Relaxed structures: YS

In YS, every S atom was replaced by As or Se. Each began in the structure of YS, and the atoms and the lattice relaxed within its symmetry.

YS (Fm-3m), relaxed in PBEsol (VASP):
{"group": "Fm-3m", "cell": {"a": 5.458}, "sites": [["S", "4a", 0, 0, 0], ["Y", "4b", 0, 0, 0.5]]}

YS (Fm-3m), relaxed in WC (ABINIT):
{"group": "Fm-3m", "cell": {"a": 5.465}, "sites": [["S", "4a", 0, 0, 0], ["Y", "4b", 0, 0, 0.5]]}

YS (Fm-3m), relaxed in TPSS (VASP):
{"group": "Fm-3m", "cell": {"a": 5.521}, "sites": [["S", "4a", 0, 0, 0], ["Y", "4b", 0, 0, 0.5]]}

YS (Fm-3m), relaxed in optB88-vdW (SIESTA):
{"group": "Fm-3m", "cell": {"a": 5.533}, "sites": [["S", "4a", 0, 0, 0], ["Y", "4b", 0, 0, 0.5]]}

YAs (Fm-3m), relaxed in PBEsol (VASP):
{"group": "Fm-3m", "cell": {"a": 5.75}, "sites": [["As", "4a", 0, 0, 0], ["Y", "4b", 0, 0, 0.5]]}

YAs (Fm-3m), relaxed in WC (ABINIT):
{"group": "Fm-3m", "cell": {"a": 5.754}, "sites": [["As", "4a", 0, 0, 0], ["Y", "4b", 0, 0, 0.5]]}

YAs (Fm-3m), relaxed in TPSS (VASP):
{"group": "Fm-3m", "cell": {"a": 5.819}, "sites": [["As", "4a", 0, 0, 0], ["Y", "4b", 0, 0, 0.5]]}

YAs (Fm-3m), relaxed in optB88-vdW (SIESTA):
{"group": "Fm-3m", "cell": {"a": 5.822}, "sites": [["As", "4a", 0, 0, 0], ["Y", "4b", 0, 0, 0.5]]}

YSe (Fm-3m), relaxed in PBEsol (VASP):
{"group": "Fm-3m", "cell": {"a": 5.69}, "sites": [["Se", "4a", 0, 0, 0], ["Y", "4b", 0, 0, 0.5]]}

YSe (Fm-3m), relaxed in WC (ABINIT):
{"group": "Fm-3m", "cell": {"a": 5.695}, "sites": [["Se", "4a", 0, 0, 0], ["Y", "4b", 0, 0, 0.5]]}

YSe (Fm-3m), relaxed in TPSS (VASP):
{"group": "Fm-3m", "cell": {"a": 5.759}, "sites": [["Se", "4a", 0, 0, 0], ["Y", "4b", 0, 0, 0.5]]}

YSe (Fm-3m), relaxed in optB88-vdW (SIESTA):
{"group": "Fm-3m", "cell": {"a": 5.779}, "sites": [["Se", "4a", 0, 0, 0], ["Y", "4b", 0, 0, 0.5]]}

YSe (Fm-3m), held on the lattice of YS, relaxed in PBEsol (VASP):
{"group": "Fm-3m", "cell": {"a": 5.458}, "sites": [["Se", "4a", 0, 0, 0], ["Y", "4b", 0, 0, 0.5]]}

YSe (Fm-3m), held on the lattice of YS, relaxed in WC (ABINIT):
{"group": "Fm-3m", "cell": {"a": 5.465}, "sites": [["Se", "4a", 0, 0, 0], ["Y", "4b", 0, 0, 0.5]]}

YSe (Fm-3m), held on the lattice of YS, relaxed in TPSS (VASP):
{"group": "Fm-3m", "cell": {"a": 5.522}, "sites": [["Se", "4a", 0, 0, 0], ["Y", "4b", 0, 0, 0.5]]}

YSe (Fm-3m), held on the lattice of YS, relaxed in optB88-vdW (SIESTA):
{"group": "Fm-3m", "cell": {"a": 5.533}, "sites": [["Se", "4a", 0, 0, 0], ["Y", "4b", 0, 0, 0.5]]}
